Relaxed structures: Cd2Zn3S4Se

In Cd2Zn3S4Se, every Cd atom was replaced by Mg, Hg or Pb. Each began in the structure of Cd2Zn3S4Se, and the atoms and the lattice relaxed within its symmetry.

Mg2Zn3S4Se (R3m), relaxed in PBEsol (VASP):
{"group": "R3m", "cell": {"a": 3.905, "c": 48.021}, "sites": [["Mg", "3a", 0, 0, 0.3992], ["Mg", "3a", 0, 0, 0.8016], ["S", "3a", 0, 0, 0.1528], ["S", "3a", 0, 0, 0.3482], ["S", "3a", 0, 0, 0.5494], ["S", "3a", 0, 0, 0.7507], ["Se", "3a", 0, 0, 0.9491], ["Zn", "3a", 0, 0, 0.2012], ["Zn", "3a", 0, 0, 0.5977], ["Zn", "3a", 0, 0, 0.9999]]}

Hg2Zn3S4Se (R3m), relaxed in PBEsol (VASP):
{"group": "R3m", "cell": {"a": 3.961, "c": 49.151}, "sites": [["Hg", "3a", 0, 0, 0.3964], ["Hg", "3a", 0, 0, 0.8021], ["S", "3a", 0, 0, 0.1566], ["S", "3a", 0, 0, 0.3451], ["S", "3a", 0, 0, 0.5508], ["S", "3a", 0, 0, 0.7512], ["Se", "3a", 0, 0, 0.9484], ["Zn", "3a", 0, 0, 0.2035], ["Zn", "3a", 0, 0, 0.5978], ["Zn", "3a", 0, 0, 0.998]]}

Pb2Zn3S4Se (R3m), unstable to distortion according to a learned potential, relaxed in PBEsol (VASP):
{"group": "R3m", "cell": {"a": 3.92, "c": 55.479}, "sites": [["Pb", "3a", 0, 0, 0.1935], ["Pb", "3a", 0, 0, 0.6087], ["S", "3a", 0, 0, 0.248], ["S", "3a", 0, 0, 0.4455], ["S", "3a", 0, 0, 0.6646], ["S", "3a", 0, 0, 0.8329], ["Se", "3a", 0, 0, 0.0547], ["Zn", "3a", 0, 0, 0.0096], ["Zn", "3a", 0, 0, 0.4026], ["Zn", "3a", 0, 0, 0.7899]]}

Hg2Zn3S4Se (R3m), held on the lattice of Cd2Zn3S4Se, relaxed in PBEsol (VASP):
{"group": "R3m", "cell": {"a": 3.95, "c": 48.892}, "sites": [["Hg", "3a", 0, 0, 0.3963], ["Hg", "3a", 0, 0, 0.8021], ["S", "3a", 0, 0, 0.1566], ["S", "3a", 0, 0, 0.345], ["S", "3a", 0, 0, 0.5508], ["S", "3a", 0, 0, 0.7512], ["Se", "3a", 0, 0, 0.9484], ["Zn", "3a", 0, 0, 0.2036], ["Zn", "3a", 0, 0, 0.5979], ["Zn", "3a", 0, 0, 0.9981]]}
